Relaxed structures: Mg3La3IrPd2

Films of Mg3La3IrPd2 with (10-10) faces were cut to different thicknesses. Each has the bulk's composition, and bare surfaces. Indices refer to the conventional cell of the ordered crystal (P-62m). The in-plane lattice was held at the bulk's, and all atoms relaxed.

The (10-10) surface of Mg3La3IrPd2 (P-62m), 6.5 Å film, relaxed in PBEsol (VASP):
9
Lattice="7.4831 0 0 0 4.2296 0 0 0 18.2568" pbc="T T F"
La 2.088 0 6.636
Pd 0.113 2.115 7.174
Mg 4.682 2.115 7.565
Ir 3.637 0 9.128
La 6.796 0 9.128
Mg 1.992 2.115 9.128
Mg 4.682 2.115 10.692
Pd 0.113 2.115 11.083
La 2.088 0 11.621

The (10-10) surface of Mg3La3IrPd2 (P-62m), 13.0 Å film, relaxed in PBEsol (VASP):
18
Lattice="7.4831 0 0 0 4.2296 0 0 0 24.7374" pbc="T T F"
La 2.078 0 6.65
Pd 0.104 2.115 7.224
Mg 4.718 2.115 7.516
Ir 3.676 0 8.989
La 6.802 0 9.146
Mg 1.99 2.115 9.16
Mg 4.614 2.115 10.594
Pd 7.463 2.115 11.344
La 2.227 0 11.762
La 5.969 0 12.975
Pd 3.722 2.115 13.394
Mg 0.873 2.115 14.143
La 3.061 0 15.592
Mg 5.732 2.115 15.577
Ir 7.418 0 15.748
Mg 0.977 2.115 17.221
Pd 3.846 2.115 17.514
La 5.82 0 18.087

The (10-10) surface of Mg3La3IrPd2 (P-62m), 19.4 Å film, relaxed in PBEsol (VASP):
27
Lattice="7.4831 0 0 0 4.2296 0 0 0 31.2179" pbc="T T F"
La 2.071 0 6.642
Pd 0.098 2.115 7.228
Mg 4.706 2.115 7.515
Ir 3.664 0 8.994
La 6.788 0 9.146
Mg 1.986 2.115 9.159
Mg 4.607 2.115 10.6
Pd 7.466 2.115 11.322
La 2.233 0 11.764
La 5.971 0 12.976
Pd 3.755 2.115 13.425
Mg 0.892 2.115 14.088
Ir 0.024 0 15.609
La 3.052 0 15.609
Mg 5.734 2.115 15.609
Mg 0.892 2.115 17.13
Pd 3.755 2.115 17.793
La 5.971 0 18.242
La 2.233 0 19.454
Pd 7.466 2.115 19.896
Mg 4.607 2.115 20.618
La 6.788 0 22.072
Mg 1.986 2.115 22.059
Ir 3.664 0 22.223
Mg 4.706 2.115 23.703
Pd 0.098 2.115 23.989
La 2.071 0 24.576
